Relaxed structures: CdTe

A uniaxial stress strained CdTe along [001]. Positive strain is tensile. The atoms and the rest of the lattice relaxed, so that the only stress is the imposed one.

CdTe (F-43m), -3% uniaxial strain along [001], relaxed in PBEsol (Quantum ESPRESSO):
{"group": "I-4m2", "cell": {"a": 4.654, "c": 6.306}, "sites": [["Cd", "2a", 0, 0, 0], ["Te", "2d", 0, 0.5, 0.75]]}

CdTe (F-43m), -3% uniaxial strain along [001], relaxed in PBE (VASP):
{"group": "I-4m2", "cell": {"a": 4.74, "c": 6.425}, "sites": [["Cd", "2a", 0, 0, 0], ["Te", "2d", 0, 0.5, 0.75]]}

CdTe (F-43m), -3% uniaxial strain along [001], relaxed in r2SCAN (VASP):
{"group": "I-4m2", "cell": {"a": 4.697, "c": 6.366}, "sites": [["Cd", "2a", 0, 0, 0], ["Te", "2d", 0, 0.5, 0.75]]}

CdTe (F-43m), -1.5% uniaxial strain along [001], relaxed in PBEsol (Quantum ESPRESSO):
{"group": "I-4m2", "cell": {"a": 4.625, "c": 6.404}, "sites": [["Cd", "2a", 0, 0, 0], ["Te", "2d", 0, 0.5, 0.75]]}

CdTe (F-43m), -1.5% uniaxial strain along [001], relaxed in PBE (VASP):
{"group": "I-4m2", "cell": {"a": 4.711, "c": 6.525}, "sites": [["Cd", "2a", 0, 0, 0], ["Te", "2d", 0, 0.5, 0.75]]}

CdTe (F-43m), -1.5% uniaxial strain along [001], relaxed in r2SCAN (VASP):
{"group": "I-4m2", "cell": {"a": 4.669, "c": 6.465}, "sites": [["Cd", "2a", 0, 0, 0], ["Te", "2d", 0, 0.5, 0.75]]}

CdTe (F-43m), +1.5% uniaxial strain along [001], relaxed in PBEsol (Quantum ESPRESSO):
{"group": "I-4m2", "cell": {"a": 4.57, "c": 6.599}, "sites": [["Cd", "2a", 0, 0, 0], ["Te", "2d", 0, 0.5, 0.75]]}

CdTe (F-43m), +1.5% uniaxial strain along [001], relaxed in PBE (VASP):
{"group": "I-4m2", "cell": {"a": 4.656, "c": 6.723}, "sites": [["Cd", "2a", 0, 0, 0], ["Te", "2d", 0, 0.5, 0.75]]}

CdTe (F-43m), +1.5% uniaxial strain along [001], relaxed in r2SCAN (VASP):
{"group": "I-4m2", "cell": {"a": 4.613, "c": 6.662}, "sites": [["Cd", "2a", 0, 0, 0], ["Te", "2d", 0, 0.5, 0.75]]}

CdTe (F-43m), +3% uniaxial strain along [001], relaxed in PBEsol (Quantum ESPRESSO):
{"group": "I-4m2", "cell": {"a": 4.543, "c": 6.697}, "sites": [["Cd", "2a", 0, 0, 0], ["Te", "2d", 0, 0.5, 0.75]]}

CdTe (F-43m), +3% uniaxial strain along [001], relaxed in PBE (VASP):
{"group": "I-4m2", "cell": {"a": 4.63, "c": 6.823}, "sites": [["Cd", "2a", 0, 0, 0], ["Te", "2d", 0, 0.5, 0.75]]}

CdTe (F-43m), +3% uniaxial strain along [001], other dimensions held, relaxed in PBEsol (Quantum ESPRESSO):
{"group": "I-4m2", "cell": {"a": 4.597, "c": 6.697}, "sites": [["Cd", "2a", 0, 0, 0], ["Te", "2d", 0, 0.5, 0.75]]}

CdTe (F-43m), +3% uniaxial strain along [001], other dimensions held, relaxed in PBE (VASP):
{"group": "I-4m2", "cell": {"a": 4.684, "c": 6.823}, "sites": [["Cd", "2a", 0, 0, 0], ["Te", "2d", 0, 0.5, 0.75]]}
